Relaxed structures: W2S3Se

In W2S3Se, every W atom was replaced by Nb, Mo or Sn. Each began in the structure of W2S3Se, and the atoms and the lattice relaxed within its symmetry.

Nb2S3Se (P3m1), relaxed in rev-vdW-DF2 (VASP):
{"group": "P3m1", "cell": {"a": 3.355, "c": 12.347}, "sites": [["Nb", "1a", 0, 0, 0.246], ["Nb", "1c", "2/3", "1/3", 0.7602], ["S", "1a", 0, 0, 0.8833], ["S", "1c", "2/3", "1/3", 0.1201], ["S", "1c", "2/3", "1/3", 0.3721], ["Se", "1a", 0, 0, 0.6184]]}

Sn2S3Se (P3m1), unstable to distortion according to a learned potential, relaxed in rev-vdW-DF2 (VASP):
{"group": "P3m1", "cell": {"a": 3.692, "c": 11.566}, "sites": [["S", "1a", 0, 0, 0.8901], ["S", "1c", "2/3", "1/3", 0.1129], ["S", "1c", "2/3", "1/3", 0.3936], ["Se", "1a", 0, 0, 0.5993], ["Sn", "1a", 0, 0, 0.2513], ["Sn", "1c", "2/3", "1/3", 0.7527]]}

Sn2S3Se (P3m1), held on the lattice of W2S3Se, relaxed in rev-vdW-DF2 (VASP):
{"group": "P3m1", "cell": {"a": 3.201, "c": 12.531}, "sites": [["S", "1a", 0, 0, 0.9074], ["S", "1c", "2/3", "1/3", 0.1095], ["S", "1c", "2/3", "1/3", 0.3884], ["Se", "1a", 0, 0, 0.5794], ["Sn", "1a", 0, 0, 0.2472], ["Sn", "1c", "2/3", "1/3", 0.768]]}
